Relaxed structures: Mo6SnS8

The amount of Se in Mo6SnS8 was varied, by putting it in place of one S atom (3-fold site) in cells of 30 and 15 atoms. In each cell the atoms and the lattice relaxed.

Se substituting for S (3-fold site) in Mo6SnS8 (R-3), 6.25% Se, relaxed in PBEsol (GPAW):
{"group": "R3", "cell": {"a": 9.056, "c": 22.826}, "sites": [["Mo", "9b", 0.0162, 0.8379, 0.8007], ["Mo", "9b", 0.0163, 0.8372, 0.2999], ["Mo", "9b", 0.1701, 0.487, 0.3679], ["Mo", "9b", 0.1708, 0.4883, 0.8671], ["S", "3a", 0, 0, 0.1211], ["S", "3a", 0, 0, 0.378], ["S", "3a", 0, 0, 0.8799], ["S", "9b", 0.0058, 0.6295, 0.3757], ["S", "9b", 0.007, 0.6309, 0.8751], ["S", "9b", 0.0427, 0.3389, 0.9586], ["S", "9b", 0.0427, 0.3377, 0.459], ["Se", "3a", 0, 0, 0.6161], ["Sn", "3a", 0, 0, 0.0005], ["Sn", "3a", 0, 0, 0.4925]]}

Se substituting for S (3-fold site) in Mo6SnS8 (R-3), 12.5% Se, relaxed in PBEsol (GPAW):
{"group": "R3", "cell": {"a": 9.057, "c": 11.483}, "sites": [["Mo", "9b", 0.016, 0.8366, 0.4036], ["Mo", "9b", 0.1707, 0.4879, 0.2675], ["S", "3a", 0, 0, 0.7565], ["S", "9b", 0.0042, 0.6285, 0.252], ["S", "9b", 0.0427, 0.3405, 0.0849], ["Se", "3a", 0, 0, 0.2338], ["Sn", "3a", 0, 0, 0.9856]]}
